Relaxed structures: MgCu2O3

In MgCu2O3, one Mg atom in 8 was replaced by Al or Sb. All runs used one cell of 48 atoms, in which the atoms and the lattice relaxed.

MgCu2O3 (Pmmn), relaxed in r2SCAN+SOC:
{"group": "Pmmn", "origin": 2, "cell": {"a": 4.02, "b": 9.351, "c": 3.18}, "sites": [["Cu", "4e", 0.25, 0.5869, 0.839], ["Mg", "2a", 0.25, 0.25, 0.6172], ["O", "2b", 0.25, 0.75, 0.4858], ["O", "4e", 0.25, 0.0965, 0.1129]]}

Al substituting for Mg in MgCu2O3 (Pmmn), 1 in 8, relaxed in r2SCAN:
{"group": "Amm2", "cell": {"a": 9.362, "b": 8.059, "c": 12.571}, "sites": [["Al", "2a", 0, 0, 0.8994], ["Cu", "4c", 0.3347, 0, 0.9591], ["Cu", "4c", 0.3368, 0, 0.212], ["Cu", "4c", 0.3377, 0, 0.7144], ["Cu", "4c", 0.3381, 0, 0.4621], ["Cu", "8f", 0.1627, 0.2488, 0.5389], ["Cu", "8f", 0.1633, 0.2491, 0.2896], ["Mg", "2a", 0, 0, 0.1508], ["Mg", "2a", 0, 0, 0.4036], ["Mg", "2a", 0, 0, 0.6543], ["Mg", "4e", 0.5, 0.2497, 0.0969], ["Mg", "4e", 0.5, 0.25, 0.3469], ["O", "2b", 0.5, 0, 0.1215], ["O", "2b", 0.5, 0, 0.3711], ["O", "2b", 0.5, 0, 0.6214], ["O", "2b", 0.5, 0, 0.8713], ["O", "4c", 0.1397, 0, 0.0128], ["O", "4c", 0.1452, 0, 0.785], ["O", "4c", 0.1499, 0, 0.2772], ["O", "4c", 0.1532, 0, 0.53], ["O", "4d", 0, 0.2375, 0.8815], ["O", "4d", 0, 0.2494, 0.6296], ["O", "8f", 0.3468, 0.2499, 0.972], ["O", "8f", 0.3473, 0.2475, 0.7225]]}

Al substituting for Mg in MgCu2O3 (Pmmn), 1 in 8, relaxed in PBEsol:
{"group": "Amm2", "cell": {"a": 9.338, "b": 8.059, "c": 12.602}, "sites": [["Al", "2a", 0, 0, 0.8993], ["Cu", "4c", 0.3341, 0, 0.9586], ["Cu", "4c", 0.3362, 0, 0.2116], ["Cu", "4c", 0.337, 0, 0.7145], ["Cu", "4c", 0.3374, 0, 0.4616], ["Cu", "8f", 0.1631, 0.2492, 0.5391], ["Cu", "8f", 0.1637, 0.249, 0.29], ["Mg", "2a", 0, 0, 0.1511], ["Mg", "2a", 0, 0, 0.4042], ["Mg", "2a", 0, 0, 0.6546], ["Mg", "4e", 0.5, 0.2497, 0.0964], ["Mg", "4e", 0.5, 0.2499, 0.3464], ["O", "2b", 0.5, 0, 0.1231], ["O", "2b", 0.5, 0, 0.3728], ["O", "2b", 0.5, 0, 0.6238], ["O", "2b", 0.5, 0, 0.873], ["O", "4c", 0.14, 0, 0.0126], ["O", "4c", 0.1458, 0, 0.7848], ["O", "4c", 0.1503, 0, 0.2769], ["O", "4c", 0.1538, 0, 0.53], ["O", "4d", 0, 0.2377, 0.8801], ["O", "4d", 0, 0.2493, 0.628], ["O", "8f", 0.3463, 0.2498, 0.972], ["O", "8f", 0.3466, 0.2477, 0.7225]]}

Al substituting for Mg in MgCu2O3 (Pmmn), 1 in 8, relaxed in r2SCAN+SOC:
{"group": "Amm2", "cell": {"a": 9.362, "b": 8.059, "c": 12.573}, "sites": [["Al", "2a", 0, 0, 0.8994], ["Cu", "4c", 0.3348, 0, 0.9591], ["Cu", "4c", 0.3367, 0, 0.212], ["Cu", "4c", 0.3378, 0, 0.7145], ["Cu", "4c", 0.3381, 0, 0.4621], ["Cu", "8f", 0.1626, 0.2488, 0.5389], ["Cu", "8f", 0.1633, 0.2491, 0.2895], ["Mg", "2a", 0, 0, 0.1506], ["Mg", "2a", 0, 0, 0.4035], ["Mg", "2a", 0, 0, 0.6543], ["Mg", "4e", 0.5, 0.2496, 0.097], ["Mg", "4e", 0.5, 0.25, 0.347], ["O", "2b", 0.5, 0, 0.1216], ["O", "2b", 0.5, 0, 0.3712], ["O", "2b", 0.5, 0, 0.6214], ["O", "2b", 0.5, 0, 0.8712], ["O", "4c", 0.1397, 0, 0.0127], ["O", "4c", 0.1452, 0, 0.7849], ["O", "4c", 0.1498, 0, 0.2771], ["O", "4c", 0.1532, 0, 0.5299], ["O", "4d", 0, 0.2375, 0.8814], ["O", "4d", 0, 0.2493, 0.6296], ["O", "8f", 0.3468, 0.2498, 0.9721], ["O", "8f", 0.3473, 0.2473, 0.7226]]}

Al substituting for Mg in MgCu2O3 (Pmmn), 1 in 8, relaxed in HSE06 (doubtful: the cells may differ in a second way, such as a distortion that only some of them made, so their differences needn't come from the stated change):
{"group": "Amm2", "cell": {"a": 9.355, "b": 8.161, "c": 12.612}, "sites": [["Al", "2a", 0, 0, 0.8961], ["Cu", "4c", 0.3304, 0, 0.9599], ["Cu", "4c", 0.3329, 0, 0.2102], ["Cu", "4c", 0.3408, 0, 0.4644], ["Cu", "4c", 0.3409, 0, 0.7192], ["Cu", "8f", 0.1623, 0.247, 0.2873], ["Cu", "8f", 0.1624, 0.249, 0.036], ["Mg", "2a", 0, 0, 0.1472], ["Mg", "2a", 0, 0, 0.4006], ["Mg", "2a", 0, 0, 0.652], ["Mg", "4e", 0.5, 0.2465, 0.8503], ["Mg", "4e", 0.5, 0.2476, 0.1004], ["O", "2b", 0.5, 0, 0.1249], ["O", "2b", 0.5, 0, 0.3759], ["O", "2b", 0.5, 0, 0.6286], ["O", "2b", 0.5, 0, 0.8767], ["O", "4c", 0.1382, 0, 0.01], ["O", "4c", 0.1458, 0, 0.7819], ["O", "4c", 0.1497, 0, 0.2754], ["O", "4c", 0.1551, 0, 0.5277], ["O", "4d", 0, 0.2366, 0.8787], ["O", "4d", 0, 0.2496, 0.6259], ["O", "8f", 0.3473, 0.2313, 0.7251], ["O", "8f", 0.3476, 0.23, 0.4741]]}

Sb substituting for Mg in MgCu2O3 (Pmmn), 1 in 8, relaxed in r2SCAN:
{"group": "Amm2", "cell": {"a": 9.469, "b": 8.19, "c": 12.606}, "sites": [["Cu", "4c", 0.3388, 0, 0.4644], ["Cu", "4c", 0.3388, 0, 0.2134], ["Cu", "4c", 0.3449, 0, 0.9657], ["Cu", "4c", 0.3488, 0, 0.7185], ["Cu", "8f", 0.1674, 0.2429, 0.2828], ["Cu", "8f", 0.1686, 0.2423, 0.5432], ["Mg", "2a", 0, 0, 0.152], ["Mg", "2a", 0, 0, 0.4015], ["Mg", "2a", 0, 0, 0.6468], ["Mg", "4e", 0.5, 0.248, 0.3505], ["Mg", "4e", 0.5, 0.2496, 0.0994], ["O", "2b", 0.5, 0, 0.1225], ["O", "2b", 0.5, 0, 0.373], ["O", "2b", 0.5, 0, 0.6143], ["O", "2b", 0.5, 0, 0.8675], ["O", "4c", 0.142, 0, 0.0153], ["O", "4c", 0.1446, 0, 0.78], ["O", "4c", 0.15, 0, 0.2733], ["O", "4c", 0.1516, 0, 0.526], ["O", "4d", 0, 0.2442, 0.8755], ["O", "4d", 0, 0.2489, 0.6279], ["O", "8f", 0.3487, 0.241, 0.9756], ["O", "8f", 0.3525, 0.2413, 0.7245], ["Sb", "2a", 0, 0, 0.8976]]}

Sb substituting for Mg in MgCu2O3 (Pmmn), 1 in 8, relaxed in PBEsol:
{"group": "Amm2", "cell": {"a": 9.44, "b": 8.2, "c": 12.633}, "sites": [["Cu", "4c", 0.3375, 0, 0.2131], ["Cu", "4c", 0.338, 0, 0.4647], ["Cu", "4c", 0.3446, 0, 0.966], ["Cu", "4c", 0.349, 0, 0.7192], ["Cu", "8f", 0.1676, 0.2433, 0.2822], ["Cu", "8f", 0.1688, 0.2425, 0.5431], ["Mg", "2a", 0, 0, 0.152], ["Mg", "2a", 0, 0, 0.4015], ["Mg", "2a", 0, 0, 0.6467], ["Mg", "4e", 0.5, 0.2474, 0.3509], ["Mg", "4e", 0.5, 0.2492, 0.0996], ["O", "2b", 0.5, 0, 0.1254], ["O", "2b", 0.5, 0, 0.3759], ["O", "2b", 0.5, 0, 0.6157], ["O", "2b", 0.5, 0, 0.8695], ["O", "4c", 0.1435, 0, 0.0161], ["O", "4c", 0.1459, 0, 0.7789], ["O", "4c", 0.1505, 0, 0.2729], ["O", "4c", 0.1519, 0, 0.5255], ["O", "4d", 0, 0.2454, 0.8721], ["O", "4d", 0, 0.2488, 0.626], ["O", "8f", 0.3484, 0.2394, 0.9762], ["O", "8f", 0.3525, 0.2394, 0.7251], ["Sb", "2a", 0, 0, 0.8975]]}

Sb substituting for Mg in MgCu2O3 (Pmmn), 1 in 8, relaxed in r2SCAN+SOC:
{"group": "Amm2", "cell": {"a": 9.468, "b": 8.194, "c": 12.604}, "sites": [["Cu", "4c", 0.3385, 0, 0.2134], ["Cu", "4c", 0.3387, 0, 0.4644], ["Cu", "4c", 0.3451, 0, 0.9657], ["Cu", "4c", 0.3491, 0, 0.7185], ["Cu", "8f", 0.1674, 0.2429, 0.2828], ["Cu", "8f", 0.1686, 0.2421, 0.5432], ["Mg", "2a", 0, 0, 0.1519], ["Mg", "2a", 0, 0, 0.4014], ["Mg", "2a", 0, 0, 0.6468], ["Mg", "4e", 0.5, 0.2479, 0.3506], ["Mg", "4e", 0.5, 0.2495, 0.0994], ["O", "2b", 0.5, 0, 0.1229], ["O", "2b", 0.5, 0, 0.3731], ["O", "2b", 0.5, 0, 0.6139], ["O", "2b", 0.5, 0, 0.8674], ["O", "4c", 0.142, 0, 0.0153], ["O", "4c", 0.1447, 0, 0.7801], ["O", "4c", 0.15, 0, 0.2733], ["O", "4c", 0.1516, 0, 0.526], ["O", "4d", 0, 0.2442, 0.8755], ["O", "4d", 0, 0.2488, 0.6279], ["O", "8f", 0.3487, 0.2405, 0.9756], ["O", "8f", 0.3524, 0.2407, 0.7245], ["Sb", "2a", 0, 0, 0.8976]]}

Sb substituting for Mg in MgCu2O3 (Pmmn), 1 in 8, relaxed in HSE06 (doubtful: the cells may differ in a second way, such as a distortion that only some of them made, so their differences needn't come from the stated change):
{"group": "Amm2", "cell": {"a": 9.453, "b": 8.321, "c": 12.632}, "sites": [["Cu", "4c", 0.3347, 0, 0.2134], ["Cu", "4c", 0.3351, 0, 0.4619], ["Cu", "4c", 0.3446, 0, 0.9699], ["Cu", "4c", 0.3477, 0, 0.7201], ["Cu", "8f", 0.1667, 0.2395, 0.281], ["Cu", "8f", 0.1675, 0.2391, 0.5402], ["Mg", "2a", 0, 0, 0.1471], ["Mg", "2a", 0, 0, 0.3978], ["Mg", "2a", 0, 0, 0.6446], ["Mg", "4e", 0.5, 0.2464, 0.1032], ["Mg", "4e", 0.5, 0.2476, 0.3538], ["O", "2b", 0.5, 0, 0.1284], ["O", "2b", 0.5, 0, 0.3771], ["O", "2b", 0.5, 0, 0.6231], ["O", "2b", 0.5, 0, 0.8771], ["O", "4c", 0.1406, 0, 0.0106], ["O", "4c", 0.1441, 0, 0.7772], ["O", "4c", 0.148, 0, 0.2704], ["O", "4c", 0.1514, 0, 0.5231], ["O", "4d", 0, 0.2413, 0.8749], ["O", "4d", 0, 0.2471, 0.625], ["O", "8f", 0.3487, 0.228, 0.9782], ["O", "8f", 0.3526, 0.2257, 0.7266], ["Sb", "2a", 0, 0, 0.8933]]}
